AgFeSb (P4/nmm)

This crystal was derived from CuFeSb (P4/nmm) by replacing Cu by Ag.

Our DFT code relaxed the cell in r2SCAN, with our DFT code's soft PAW datasets, plane waves to 500 eV, Gaussian smearing of 0.1 eV. A copy was also relaxed with the hybrid HSE06 (our DFT code) and PBEsol (our DFT code).

Computing times, on virtual CPUs of a shared AMD EPYC server
Method | k-points | One run
r2SCAN (our DFT code) | 9×9×6 | 1.7 min on 1 CPU
PBEsol (our DFT code) | 9×9×6 | 57 s on 1 CPU
r2SCAN-L (VASP) | 9×9×6 | not given
r2SCAN+rVV10 (our DFT code) | 9×9×6 | 2.1 min on 2 CPUs
HSE06 (our DFT code) | 7×7×5 | 97 s on 8 CPUs
HISS (our DFT code) | 7×7×5 | 1.8 min on 8 CPUs
PBEsol+DMFT (w2dynamics) | 10×10×6 | not given
One run is the wall time to compute the 6-atom cell from scratch, at fixed geometry with those k-points, plus any analysis of its bands, orbitals and charges, which differs between methods. DMFT's k-points and times are for primitive cells, which can have fewer atoms, and one run covers its bands and all the iterations of its loop.

A machine-learned potential finds that this structure, once disturbed, distorts and gains at least 9 meV per atom. r2SCAN tends to overstate a metal's moments. HSE06 tends to make a metal's bands too wide and its moments too large, so a GGA is often nearer to measurement. Bulk AgFeSb was computed with parallel spins. At its relaxed geometry under PBEsol, the lower of two antiparallel starts ends about 35 meV per magnetic atom higher, and no other order was tried.

The crystal is tetragonal (P4/nmm). Its primitive cell in fractional coordinates:
a, b, c = 4.098, 4.098, 6.667 Å; α, β, γ = 90°, 90°, 90°
Fe 0 0 0
Fe 0.5 0.5 0
Ag 0.5 0 0.2912
Ag 0 0.5 0.7088
Sb 0.5 0 0.7226
Sb 0 0.5 0.2774

At 0 K, r2SCAN finds no imaginary vibration at the zone centre, though the machine-learned potential PET-OMat-S finds it unstable, with imaginary vibration in a supercell of 48 atoms (down to 50i cm⁻¹). In r2SCAN it is unstable against its elements.

Formation energy (eV/atom): r2SCAN gives 0.146, HSE06 gives 0.024, PBEsol gives 0.126
Spin moment per atom (μB): r2SCAN gives 0.90, HSE06 gives 0.95, PBEsol gives 0.77
Volume per atom (Å³): r2SCAN gives 18.66, HSE06 gives 19.22, PBEsol gives 17.72
Bulk modulus (GPa): PBEsol gives 99

It has no band gap in r2SCAN. It has none in HSE06 or HISS either. Dynamical mean-field theory (PBEsol+DMFT in w2dynamics; U = 6.6 eV and J = 0.82 eV on Fe d; a static U of 2 eV on Sb p) describes the paramagnet at 600 K. Such results depend on U and J, and some true Mott insulators stay metals. The paramagnet is a metal whose carriers scatter strongly off the large moments of Fe, so no mass enhancement is given. It has unscreened d moments of up to 2.2 μB.